Computed properties of HfSnTe4 (Imma)

This crystal was derived from HfSnS4 (Imma; itself made from SnS2 by substitution) by replacing S by Te.

How was it computed?
PBEsol: plane-wave DFT (VASP), gave the structure
MACE-MPA-0: machine-learned potential, relaxed for itself
LAK: meta-GGA DFT (VASP), at the PBEsol geometry

Computing times, on virtual CPUs of a shared server
Method | k-points | One run
PBEsol (VASP) | 6×6×6 | 3.3 min on 12 CPUs
LAK (VASP) | 6×6×6 | 6.2 min on 12 CPUs
MACE-MPA-0 | n/a | under 1 s on 1 CPU
One run is the wall time to compute the 12-atom cell from scratch, at fixed geometry with those k-points, plus any analysis of its bands, orbitals and charges, which differs between methods.

The density of states is a broadened average over interpolated bands, and can be 20% or more from the value at the Fermi level itself.

What does the calculation predict?
Property | PBEsol | MACE-MPA-0 | LAK
Formation energy (eV/atom) | −0.419 | −0.497 | n/a
Volume per atom (Å³) | 31.15 | 34.49 | n/a
Bulk modulus (GPa) | n/a | 19 | n/a
Density of states within 0.4 eV of E_F (states/eV per atom) | 0.50 | n/a | 0.37

It has no band gap in PBEsol, and the states at the Fermi level are mainly Te p.

What is known of its stability?
At 0 K, MACE-MPA-0 finds no imaginary vibration at the zone centre.

Where are the atoms?
The crystal is orthorhombic (Imma). Its primitive cell in POSCAR format:
HfSnTe4
1.0
-4.0552 -3.8886 5.9256
4.0552 3.8886 5.9256
-4.0552 3.8886 -5.9256
Te Sn Hf
8 2 2
Direct
0.7637 0.2561 0.0076
0.2581 0.7301 0.472
0.2485 0.2561 0.4924
0.2581 0.286 0.028
0.2363 0.7439 0.9924
0.7419 0.2699 0.528
0.7515 0.7439 0.5076
0.7419 0.714 0.972
0 0 0.5
0.5 0 0
0.5 0.5 0
0.5 0 0.5